Orthorhombic SnVGe2 from first principles

This crystal was modelled from SnSiGe2 (Pmc21; itself made from SiGe by substitution) by replacing Si by V.

How was it computed?
Our DFT code relaxed the cell in PBEsol, with our DFT code's soft PAW datasets, plane waves to 420 eV, Gaussian smearing of 0.1 eV. A copy was also relaxed with the hybrid HSE06 (our DFT code) and r2SCAN (our DFT code).

Computing times, on virtual CPUs of a shared AMD EPYC server
Method | k-points | One run
PBEsol (our DFT code) | 9×5×5 | 47 s on 1 CPU
r2SCAN (our DFT code) | 9×5×5 | 62 s on 1 CPU
MGGAC (VASP) | 9×5×5 | not given
HSE06 (our DFT code) | 9×5×5 | 2.5 min on 6 CPUs
HISS (our DFT code) | 9×5×5 | 2.3 min on 6 CPUs
PBEsol+DMFT (w2dynamics) | 12×6×4 | not given
One run is the wall time to compute the 8-atom cell from scratch, at fixed geometry with those k-points, plus any analysis of its bands, orbitals and charges, which differs between methods. DMFT's k-points and times are for primitive cells, which can have fewer atoms, and one run covers its bands and all the iterations of its loop.

An atom moved by 1.2 Å as the cell relaxed, so its bonds may not be those that it was built with. The cell's proportions changed by 79% as it relaxed. A machine-learned potential finds that this structure, once disturbed, distorts and gains at least 241 meV per atom. HSE06 tends to make a metal's bands too wide and its moments too large, so a GGA is often nearer to measurement. The density of states is a broadened average over interpolated bands, and can be 20% or more from the value at the Fermi level itself.

Where are the atoms?
The crystal is orthorhombic, Pmc21 (No. 26), with a = 2.810 Å, b = 8.751 Å, c = 6.459 Å. Its sites are V 2b (1/2, 0.201, 0.560); Ge 2b (1/2, 0.053, 0.886), 2a (0, 0.566, 0.117); Sn 2a (0, 0.262, 0.187).

What does the calculation predict?
Property | Method and value
Formation energy (eV/atom) | PBEsol gives 0.228, HSE06 gives 0.306, r2SCAN gives 0.329
Volume per atom (Å³) | PBEsol gives 19.85, HSE06 gives 20.10, r2SCAN gives 20.37
Density of states at E_F (states/eV per atom) | PBEsol gives 0.74, HSE06 gives 0.53, r2SCAN gives 0.69
Highest phonon at Γ (cm⁻¹) | PBEsol gives 320, HSE06 gives 316, r2SCAN gives 312

It has no band gap in PBEsol. It has none in HSE06 or HISS either. With 11×7×7 k-points in place of 9×5×5, PBEsol gives a density of states at E_F of 0.68 states/eV per atom. The machine-learned potential MACE-MPA-0 has no result, as it relaxes the crystal to another structure. Dynamical mean-field theory (PBEsol+DMFT in w2dynamics; U = 4.9 eV and J = 0.64 eV on V d) describes the paramagnet at 600 K. Such results depend on U and J. The paramagnet is a Fermi liquid. It has a mass enhancement of 1.4 and no large unscreened d moment.

What is known of its stability?
At 0 K, PBEsol finds it unstable, with imaginary vibration at the zone centre (down to 93i cm⁻¹). In PBEsol it is unstable against its elements.